Cubic ZrFeCoIn from first principles

ZrFeCoIn was modelled from TiFeCoAl (F-43m) by replacing Al by In, then replacing Ti by Zr.

VASP relaxed the cell in PBEsol, with PBE PAW potentials (Fe, Co, Zr_sv, In_d), a 450 eV cutoff, Gaussian smearing of 0.1 eV. A copy was also relaxed with the machine-learned potential PET-OMat-S and r2SCAN (VASP).

Computing times, on virtual CPUs of a shared Intel Xeon server
Method | k-points | One run
PBEsol (VASP) | 10×10×10 | 30 s on 1 CPU
r2SCAN (VASP) | 10×10×10 | 2.3 min on 1 CPU
PET-OMat-S | n/a | under 1 s on 1 CPU
One run is the wall time to compute the 4-atom cell from scratch, at fixed geometry with those k-points, plus any analysis of its bands, orbitals and charges, which differs between methods.

The properties listed below are for a state with no moment on Co or Fe. The Fermi velocity is from interpolated bands, which at times puts it 10 to 20% too low. The density of states is a broadened average over interpolated bands, and can be 20% or more from the value at the Fermi level itself.

Formation energy (eV/atom): PBEsol gives −0.213, PET-OMat-S gives −0.161
Volume per atom (Å³): PBEsol gives 14.69, PET-OMat-S gives 15.36, r2SCAN gives 15.02
Bulk modulus (GPa): PET-OMat-S gives 142
Density of states at E_F (states/eV per atom): PBEsol gives 0.33, r2SCAN gives 0.22
Shear modulus (GPa): PET-OMat-S gives 84
Debye temperature from elasticity (K): PET-OMat-S gives 414
Highest phonon at Γ (cm⁻¹): PBEsol gives 228, PET-OMat-S gives 218, r2SCAN gives 235
Mean Fermi velocity (10⁵ m/s): PBEsol gives 2.2, r2SCAN gives 1.9

It has no band gap in PBEsol, and the states at the Fermi level are mainly Fe d and Co d.

At 0 K, PBEsol finds no imaginary vibration at the zone centre.

data_ZrFeCoIn
_symmetry_space_group_name_H-M 'F-43m'
_symmetry_Int_Tables_number 216
_cell_length_a 6.171
_cell_length_b 6.171
_cell_length_c 6.171
_cell_angle_alpha 90
_cell_angle_beta 90
_cell_angle_gamma 90
loop_
_atom_site_label
_atom_site_fract_x
_atom_site_fract_y
_atom_site_fract_z
In1 0 0 0
Zr1 0 0 0.5
Fe1 0.25 0.25 0.75
Co1 0.25 0.25 0.25